Relaxed structures: CaTa2O6

In CaTa2O6, every Ca atom was replaced by Sr, Cd or Ba. Each began in the structure of CaTa2O6, and the atoms and the lattice relaxed within its symmetry.

CaTa2O6 (C2/m), relaxed in r2SCAN:
{"group": "C2/m", "cell": {"a": 9.977, "b": 3.817, "c": 7.241, "beta": 116.11}, "sites": [["Ca", "2a", 0, 0, 0], ["O", "4i", 0.0159, 0, 0.6862], ["O", "4i", 0.1631, 0.5, 0.1215], ["O", "4i", 0.2005, 0.5, 0.5663], ["Ta", "4i", 0.1785, 0, 0.626]]}

CaTa2O6 (C2/m), relaxed in r2SCAN+rVV10:
{"group": "C2/m", "cell": {"a": 9.935, "b": 3.808, "c": 7.195, "beta": 116.04}, "sites": [["Ca", "2a", 0, 0, 0], ["O", "4i", 0.0147, 0, 0.6863], ["O", "4i", 0.1631, 0.5, 0.1182], ["O", "4i", 0.2005, 0.5, 0.5667], ["Ta", "4i", 0.1787, 0, 0.6272]]}

SrTa2O6 (C2/m), relaxed in PBEsol:
{"group": "C2/m", "cell": {"a": 9.975, "b": 3.858, "c": 7.534, "beta": 115.24}, "sites": [["O", "4i", 0.0132, 0, 0.6762], ["O", "4i", 0.1722, 0.5, 0.1383], ["O", "4i", 0.1996, 0.5, 0.5635], ["Sr", "2a", 0, 0, 0], ["Ta", "4i", 0.1761, 0, 0.6163]]}

SrTa2O6 (C2/m), relaxed in r2SCAN+rVV10:
{"group": "C2/m", "cell": {"a": 9.927, "b": 3.856, "c": 7.51, "beta": 114.68}, "sites": [["O", "4i", 0.0114, 0, 0.6752], ["O", "4i", 0.1746, 0.5, 0.1367], ["O", "4i", 0.1993, 0.5, 0.5641], ["Sr", "2a", 0, 0, 0], ["Ta", "4i", 0.1763, 0, 0.6183]]}

CdTa2O6 (C2/m), relaxed in r2SCAN:
{"group": "C2/m", "cell": {"a": 9.972, "b": 3.792, "c": 7.053, "beta": 115.8}, "sites": [["Cd", "2a", 0, 0, 0], ["O", "4i", 0.0151, 0, 0.6907], ["O", "4i", 0.1609, 0.5, 0.1129], ["O", "4i", 0.1989, 0.5, 0.5655], ["Ta", "4i", 0.1793, 0, 0.6306]]}

CdTa2O6 (C2/m), relaxed in PBEsol:
{"group": "C2/m", "cell": {"a": 9.964, "b": 3.785, "c": 7.038, "beta": 115.96}, "sites": [["Cd", "2a", 0, 0, 0], ["O", "4i", 0.0147, 0, 0.691], ["O", "4i", 0.1598, 0.5, 0.1127], ["O", "4i", 0.1986, 0.5, 0.5645], ["Ta", "4i", 0.1789, 0, 0.6294]]}

CdTa2O6 (C2/m), relaxed in r2SCAN+rVV10:
{"group": "C2/m", "cell": {"a": 9.932, "b": 3.783, "c": 7.004, "beta": 115.76}, "sites": [["Cd", "2a", 0, 0, 0], ["O", "4i", 0.0138, 0, 0.6906], ["O", "4i", 0.1609, 0.5, 0.109], ["O", "4i", 0.199, 0.5, 0.5658], ["Ta", "4i", 0.1795, 0, 0.632]]}

BaTa2O6 (C2/m), relaxed in r2SCAN+rVV10:
{"group": "C2/m", "cell": {"a": 9.841, "b": 3.891, "c": 7.823, "beta": 111.82}, "sites": [["Ba", "2a", 0, 0, 0], ["O", "4i", 0.0038, 0, 0.6634], ["O", "4i", 0.1917, 0.5, 0.1547], ["O", "4i", 0.1966, 0.5, 0.561], ["Ta", "4i", 0.1729, 0, 0.6112]]}

SrTa2O6 (C2/m), held on the lattice of CaTa2O6, relaxed in r2SCAN:
{"group": "C2/m", "cell": {"a": 9.976, "b": 3.817, "c": 7.241, "beta": 116.1}, "sites": [["O", "4i", 0.0126, 0, 0.6787], ["O", "4i", 0.1735, 0.5, 0.1185], ["O", "4i", 0.2025, 0.5, 0.5677], ["Sr", "2a", 0, 0, 0], ["Ta", "4i", 0.1769, 0, 0.6231]]}

SrTa2O6 (C2/m), held on the lattice of CaTa2O6, relaxed in PBEsol:
{"group": "C2/m", "cell": {"a": 9.962, "b": 3.812, "c": 7.226, "beta": 116.34}, "sites": [["O", "4i", 0.0127, 0, 0.6795], ["O", "4i", 0.1717, 0.5, 0.1174], ["O", "4i", 0.2027, 0.5, 0.5676], ["Sr", "2a", 0, 0, 0], ["Ta", "4i", 0.1769, 0, 0.6226]]}

SrTa2O6 (C2/m), held on the lattice of CaTa2O6, relaxed in r2SCAN+rVV10:
{"group": "C2/m", "cell": {"a": 9.935, "b": 3.808, "c": 7.195, "beta": 116.04}, "sites": [["O", "4i", 0.0114, 0, 0.6785], ["O", "4i", 0.1737, 0.5, 0.1147], ["O", "4i", 0.2029, 0.5, 0.5686], ["Sr", "2a", 0, 0, 0], ["Ta", "4i", 0.1772, 0, 0.6247]]}
